Relaxed structures: Li2TlBiCl6

In Li2TlBiCl6, one Li atom in 6 was replaced by Na, Mg or Zn. All runs used one cell of 30 atoms, in which the atoms and the lattice relaxed.

Li2TlBiCl6 (R-3), relaxed in PBEsol:
{"group": "R-3", "cell": {"a": 6.57, "c": 22.686}, "sites": [["Bi", "3b", 0, 0, 0.5], ["Cl", "18f", 0.0016, 0.6522, 0.5636], ["Li", "6c", 0, 0, 0.1704], ["Tl", "3a", 0, 0, 0]]}

Li2TlBiCl6 (R-3), relaxed in r2SCAN:
{"group": "R-3", "cell": {"a": 6.635, "c": 23.03}, "sites": [["Bi", "3b", 0, 0, 0.5], ["Cl", "18f", 0.0006, 0.6537, 0.563], ["Li", "6c", 0, 0, 0.1716], ["Tl", "3a", 0, 0, 0]]}

Na substituting for Li in Li2TlBiCl6 (R-3), 1 in 6, relaxed in PBEsol:
30
Lattice="-3.3221 1.9179 7.5367 6.6445 -3.8366 7.5371 -0.0025 11.5046 -0.0004" pbc="T T T"
Na 0.002 7.671 3.64
Bi 0.005 3.8 3.754
Li 3.344 5.758 3.863
Li -0.028 11.508 3.868
Cl 4.478 0.108 5.203
Cl 1.154 1.818 5.174
Cl -2.283 3.826 5.206
Cl 4.301 3.816 5.196
Cl 1.213 5.737 5.239
Cl 4.501 7.613 5.228
Cl -2.206 11.596 5.226
Cl -2.26 7.588 5.264
Cl 1.059 9.669 5.265
Tl 3.255 1.911 7.523
Tl -3.292 1.968 7.53
Tl 0.033 7.627 7.516
Cl 5.394 1.855 9.801
Cl -1.025 5.749 9.841
Cl 5.539 5.912 9.827
Cl -0.967 9.499 9.817
Cl 5.488 -2.016 9.885
Cl 2.313 0.021 9.899
Cl -1.142 1.975 9.865
Cl 2.185 3.765 9.868
Cl 2.143 7.739 9.897
Li 0.001 3.833 11.174
Li 3.315 9.585 11.232
Bi 0.031 0.023 11.33
Bi 3.284 5.763 11.334
Li 3.322 1.908 11.404

Na substituting for Li in Li2TlBiCl6 (R-3), 1 in 6, relaxed in r2SCAN:
30
Lattice="-3.3505 1.9342 7.6536 6.7009 -3.8693 7.6538 -0.0023 11.6031 -0.0004" pbc="T T T"
Na 0.002 7.736 3.707
Bi 0.002 3.834 3.806
Li 3.374 5.818 3.956
Li -0.036 11.602 3.961
Cl 1.15 1.843 5.237
Cl 4.518 0.091 5.269
Cl -2.29 3.864 5.275
Cl 4.352 3.856 5.259
Cl 1.214 5.784 5.299
Cl -2.278 7.661 5.324
Cl 4.527 7.685 5.298
Cl 1.074 9.749 5.325
Cl -2.225 11.68 5.295
Tl 3.284 1.927 7.637
Tl 0.032 7.694 7.645
Tl -3.319 1.983 7.652
Cl 5.531 -2.02 10.049
Cl 5.458 1.882 9.969
Cl -1.13 1.985 10.022
Cl 2.201 3.815 10.027
Cl -1.051 5.782 9.996
Cl 5.587 5.943 9.998
Cl -0.995 9.591 9.988
Cl 2.322 0.012 10.064
Cl 2.172 7.802 10.064
Li 0.002 3.868 11.313
Li 3.342 9.668 11.386
Bi 0.031 0.022 11.5
Bi 3.315 5.812 11.503
Li 3.356 1.921 11.606

Na substituting for Li in Li2TlBiCl6 (R-3), 1 in 6, relaxed in HSE06:
30
Lattice="-3.373 1.9458 7.7215 6.7417 -3.8936 7.7201 -0.0027 11.6739 -0.001" pbc="T T T"
Na 0.001 7.782 3.71
Bi 0.005 3.848 3.843
Li 3.405 5.882 4.032
Li -0.067 11.666 4.039
Cl 4.546 0.084 5.285
Cl 1.153 1.855 5.258
Cl -2.289 3.877 5.309
Cl 4.383 3.883 5.274
Cl 1.217 5.812 5.317
Cl -2.301 7.716 5.339
Cl 4.557 7.753 5.326
Cl 1.092 9.808 5.34
Cl -2.26 11.739 5.33
Tl 3.309 1.939 7.703
Tl -3.343 1.995 7.725
Tl 0.026 7.739 7.718
Cl 5.482 1.863 10.081
Cl -1.111 1.983 10.116
Cl 2.216 3.865 10.121
Cl -1.089 5.801 10.09
Cl 5.603 6.001 10.114
Cl -0.976 9.653 10.099
Cl 5.569 -2.028 10.17
Cl 2.329 0.018 10.181
Cl 2.182 7.841 10.18
Li -0.001 3.892 11.355
Li 3.359 9.727 11.473
Bi 0.035 0.03 11.598
Bi 3.323 5.848 11.601
Li 3.389 1.912 11.744

Mg substituting for Li in Li2TlBiCl6 (R-3), 1 in 6, spin-polarized, relaxed in PBEsol:
30
Lattice="-3.2921 1.9529 7.458 6.757 -4.0472 7.5667 -0.1776 11.693 -0.0698" pbc="T T T"
Cl -1.027 5.854 2.151
Cl -1.105 9.575 2.303
Mg -0.106 7.7 3.628
Bi 0.017 3.782 3.659
Li -0.156 11.628 3.78
Li 3.443 5.907 3.998
Cl -2.354 11.908 4.934
Cl 1.177 5.947 5.001
Cl 4.165 3.854 5.1
Cl -1.976 7.355 5.118
Cl 0.841 9.591 5.106
Cl 1.126 1.842 5.164
Cl 4.433 -0.031 5.326
Cl 4.293 7.804 5.356
Tl -3.392 13.584 7.312
Tl 3.352 1.987 7.525
Tl -0.043 7.695 7.584
Cl -1.056 5.614 9.644
Cl -1.356 9.771 9.671
Cl 5.65 -2.164 9.757
Cl 1.827 8.219 9.831
Cl 2.411 0.047 9.868
Cl -1.125 1.927 9.871
Cl 2.226 3.556 9.946
Li 3.461 -2.044 11.108
Li 0.002 3.836 11.082
Bi 3.236 5.741 11.211
Bi 0.133 -0.033 11.274
Li 3.344 1.807 11.48
Cl 4.437 -0.253 12.645

Mg substituting for Li in Li2TlBiCl6 (R-3), 1 in 6, spin-polarized, relaxed in HSE06:
30
Lattice="-3.3495 1.9532 7.398 6.8942 -4.3504 7.5937 -0.2514 12.1647 -0.2235" pbc="T T T"
Cl -0.814 5.957 1.838
Cl 2.176 -0.147 2.632
Mg -0.15 7.899 3.344
Bi 0.013 3.921 3.431
Bi 3.462 -2.174 3.953
Li 0.285 -0.097 4.274
Li 3.632 6.145 4.303
Cl -2.303 12.356 4.503
Cl 1.222 6.175 4.696
Cl -2.009 7.481 4.843
Cl 0.664 9.85 4.929
Cl 1.142 2.022 5.11
Cl 4.275 3.962 5.051
Cl 4.5 -0.288 5.53
Cl 4.156 8.148 5.509
Tl -3.181 1.887 7.287
Tl 3.447 2.073 7.532
Tl -0.129 7.923 7.517
Cl -1.169 5.49 9.359
Cl -1.46 10.259 9.369
Cl 5.672 -2.12 9.454
Cl 5.532 5.217 9.534
Cl 2.322 -0.031 9.899
Cl 1.722 8.473 9.894
Cl 2.124 3.543 10.015
Li 3.703 -2.296 10.881
Li -0.123 3.94 10.911
Bi 3.293 5.767 10.997
Li 3.26 1.582 11.69
Cl 4.54 -0.512 12.49

Zn substituting for Li in Li2TlBiCl6 (R-3), 1 in 6, spin-polarized, relaxed in PBEsol:
30
Lattice="-3.5568 1.8242 7.5295 6.6835 -3.7886 7.3807 0.0475 11.3078 -0.0694" pbc="T T T"
Cl 1.988 0.119 2.449
Cl -1.017 5.807 2.363
Cl 1.992 7.447 2.401
Zn -0.095 7.586 3.647
Bi -0.045 3.646 3.866
Li 3.263 5.669 3.905
Li -0.058 11.252 3.853
Cl 4.528 3.795 4.986
Cl -2.318 7.374 5.018
Cl -2.333 11.38 5.037
Cl 1.056 5.77 5.238
Cl 0.538 9.213 5.159
Cl -2.325 3.741 5.299
Cl 0.996 1.754 5.379
Tl 3.427 1.823 7.439
Tl -3.503 1.797 7.473
Tl -0.36 7.452 7.518
Cl 1.982 3.699 9.522
Cl 2.101 7.571 9.491
Cl 2.647 0.039 9.637
Cl 5.556 5.505 9.565
Cl 5.546 -2.059 9.736
Cl -1.287 5.592 9.959
Li 3.219 -1.898 10.928
Li -0.045 3.68 10.956
Bi 3.153 5.641 10.975
Bi -0.153 -0.008 11.224
Li 3.221 1.701 11.236
Cl 1.189 9.25 12.406
Cl 1.121 2.011 12.474
